Relaxed structures: NaCaTlSn

In NaCaTlSn, every Sn atom was replaced by Si or Ge. Each began in the structure of NaCaTlSn, and the atoms and the lattice relaxed within its symmetry.

NaCaTlSn (F-43m), relaxed in PBEsol (our DFT code):
{"group": "F-43m", "cell": {"a": 7.547}, "sites": [["Ca", "4b", 0, 0, 0.5], ["Na", "4a", 0, 0, 0], ["Sn", "4d", 0.25, 0.25, 0.75], ["Tl", "4c", 0.25, 0.25, 0.25]]}

NaCaTlSn (F-43m), relaxed in rev-vdW-DF2 (VASP):
{"group": "F-43m", "cell": {"a": 7.603}, "sites": [["Ca", "4b", 0, 0, 0.5], ["Na", "4a", 0, 0, 0], ["Sn", "4d", 0.25, 0.25, 0.75], ["Tl", "4c", 0.25, 0.25, 0.25]]}

NaCaTlSi (F-43m), unstable to distortion according to a learned potential, relaxed in PBEsol (our DFT code):
{"group": "F-43m", "cell": {"a": 7.269}, "sites": [["Ca", "4b", 0, 0, 0.5], ["Na", "4a", 0, 0, 0], ["Si", "4d", 0.25, 0.25, 0.75], ["Tl", "4c", 0.25, 0.25, 0.25]]}

NaCaTlSi (F-43m), unstable to distortion according to a learned potential, relaxed in rev-vdW-DF2 (VASP):
{"group": "F-43m", "cell": {"a": 7.322}, "sites": [["Ca", "4b", 0, 0, 0.5], ["Na", "4a", 0, 0, 0], ["Si", "4d", 0.25, 0.25, 0.75], ["Tl", "4c", 0.25, 0.25, 0.25]]}

NaCaTlGe (F-43m), unstable to distortion according to a learned potential, relaxed in PBEsol (our DFT code):
{"group": "F-43m", "cell": {"a": 7.313}, "sites": [["Ca", "4b", 0, 0, 0.5], ["Ge", "4d", 0.25, 0.25, 0.75], ["Na", "4a", 0, 0, 0], ["Tl", "4c", 0.25, 0.25, 0.25]]}

NaCaTlGe (F-43m), unstable to distortion according to a learned potential, relaxed in rev-vdW-DF2 (VASP):
{"group": "F-43m", "cell": {"a": 7.367}, "sites": [["Ca", "4b", 0, 0, 0.5], ["Ge", "4d", 0.25, 0.25, 0.75], ["Na", "4a", 0, 0, 0], ["Tl", "4c", 0.25, 0.25, 0.25]]}

NaCaTlGe (F-43m), held on the lattice of NaCaTlSn, relaxed in r2SCAN (our DFT code):
{"group": "F-43m", "cell": {"a": 7.623}, "sites": [["Ca", "4b", 0, 0, 0.5], ["Ge", "4d", 0.25, 0.25, 0.75], ["Na", "4a", 0, 0, 0], ["Tl", "4c", 0.25, 0.25, 0.25]]}

NaCaTlGe (F-43m), held on the lattice of NaCaTlSn, relaxed in PBEsol (our DFT code):
{"group": "F-43m", "cell": {"a": 7.547}, "sites": [["Ca", "4b", 0, 0, 0.5], ["Ge", "4d", 0.25, 0.25, 0.75], ["Na", "4a", 0, 0, 0], ["Tl", "4c", 0.25, 0.25, 0.25]]}

NaCaTlGe (F-43m), held on the lattice of NaCaTlSn, relaxed in rev-vdW-DF2 (VASP):
{"group": "F-43m", "cell": {"a": 7.603}, "sites": [["Ca", "4b", 0, 0, 0.5], ["Ge", "4d", 0.25, 0.25, 0.75], ["Na", "4a", 0, 0, 0], ["Tl", "4c", 0.25, 0.25, 0.25]]}
